Relaxed structures: SiGe

Biaxial strain was applied to SiGe in the (010) plane. Positive strain is tensile. Indices refer to the conventional cell of the ordered crystal (Imm2). On the cubic axes of the simpler crystal in which Si and Ge aren't told apart, (010) is of the type {110}. The atoms and the rest of the lattice relaxed, so that the only stress is the imposed one.

SiGe (Imm2), -0.5% biaxial strain in the (010) plane, relaxed in PBEsol (VASP):
{"group": "Imm2", "cell": {"a": 3.902, "b": 3.934, "c": 27.487}, "sites": [["Ge", "2a", 0, 0, 0.1008], ["Ge", "2a", 0, 0, 0.3005], ["Ge", "2a", 0, 0, 0.7005], ["Ge", "2a", 0, 0, 0.9004], ["Ge", "2b", 0, 0.5, 0.5482], ["Si", "2a", 0, 0, 0.4985], ["Si", "2b", 0, 0.5, 0.1503], ["Si", "2b", 0, 0.5, 0.3502], ["Si", "2b", 0, 0.5, 0.7503], ["Si", "2b", 0, 0.5, 0.9504]]}

SiGe (Imm2), +0.5% biaxial strain in the (010) plane, relaxed in PBEsol (VASP):
{"group": "Imm2", "cell": {"a": 3.915, "b": 3.942, "c": 27.763}, "sites": [["Ge", "2a", 0, 0, 0.0998], ["Ge", "2a", 0, 0, 0.2997], ["Ge", "2a", 0, 0, 0.6997], ["Ge", "2a", 0, 0, 0.8994], ["Ge", "2b", 0, 0.5, 0.9516], ["Si", "2a", 0, 0, 0.5017], ["Si", "2b", 0, 0.5, 0.1496], ["Si", "2b", 0, 0.5, 0.3495], ["Si", "2b", 0, 0.5, 0.5494], ["Si", "2b", 0, 0.5, 0.7495]]}

SiGe (Imm2), +1% biaxial strain in the (010) plane, relaxed in PBEsol (VASP):
{"group": "Imm2", "cell": {"a": 3.906, "b": 3.961, "c": 27.901}, "sites": [["Ge", "2a", 0, 0, 0.0999], ["Ge", "2a", 0, 0, 0.2998], ["Ge", "2a", 0, 0, 0.6998], ["Ge", "2a", 0, 0, 0.8995], ["Ge", "2b", 0, 0.5, 0.9515], ["Si", "2a", 0, 0, 0.5018], ["Si", "2b", 0, 0.5, 0.1495], ["Si", "2b", 0, 0.5, 0.3495], ["Si", "2b", 0, 0.5, 0.5493], ["Si", "2b", 0, 0.5, 0.7494]]}

SiGe (Imm2), +1% biaxial strain in the (010) plane, other dimensions held, relaxed in PBEsol (VASP):
{"group": "Imm2", "cell": {"a": 3.924, "b": 3.961, "c": 27.901}, "sites": [["Ge", "2a", 0, 0, 0.0998], ["Ge", "2a", 0, 0, 0.2997], ["Ge", "2a", 0, 0, 0.6997], ["Ge", "2a", 0, 0, 0.8995], ["Ge", "2b", 0, 0.5, 0.9516], ["Si", "2a", 0, 0, 0.5017], ["Si", "2b", 0, 0.5, 0.1495], ["Si", "2b", 0, 0.5, 0.3495], ["Si", "2b", 0, 0.5, 0.5494], ["Si", "2b", 0, 0.5, 0.7495]]}
